Computed properties of YGaTe2H2 (Pmm2)

This crystal was derived from YGaSe2H2 (Pmm2; itself made from YSeH by substitution) by replacing Se by Te.

PBEsol: plane-wave DFT (GPAW), gave the structure
PET-MAD-S 1.6: machine-learned potential, relaxed for itself

Computing times, on virtual CPUs of a shared server
Method | k-points | One run
PBEsol (GPAW) | 10×9×6 | 1.8 min on 2 CPUs
PET-MAD-S 1.6 | n/a | under 1 s on 1 CPU
One run is the wall time to compute the 6-atom cell from scratch, at fixed geometry with those k-points, plus any analysis of its bands, orbitals and charges, which differs between methods.

The cell's proportions changed by 28% as it relaxed. A machine-learned potential finds that this structure, once disturbed, distorts and gains at least 92 meV per atom. The density of states is a broadened average over interpolated bands, and can be 20% or more from the value at the Fermi level itself.

{"space_group": "Pmm2 (No. 25)", "abc_angstrom": [3.46, 4.184, 7.819], "angles": [90, 90, 90], "sites": [["H", "1a", 0, 0, 0.662], ["H", "1c", 0.5, 0, 0.1136], ["Ga", "1a", 0, 0, 0.0327], ["Te", "1d", 0.5, 0.5, 0.8302], ["Te", "1b", 0, 0.5, 0.3313], ["Y", "1c", 0.5, 0, 0.5303]]}

At 0 K, PET-MAD-S 1.6 finds it unstable, with imaginary vibration at the zone centre (down to 63i cm⁻¹).

Formation energy (eV/atom): PBEsol gives −0.415, PET-MAD-S 1.6 gives −0.426
Volume per atom (Å³): PBEsol gives 18.86, PET-MAD-S 1.6 gives 20.43
Density of states at E_F (states/eV per atom): PBEsol gives 0.20

It has no band gap in PBEsol.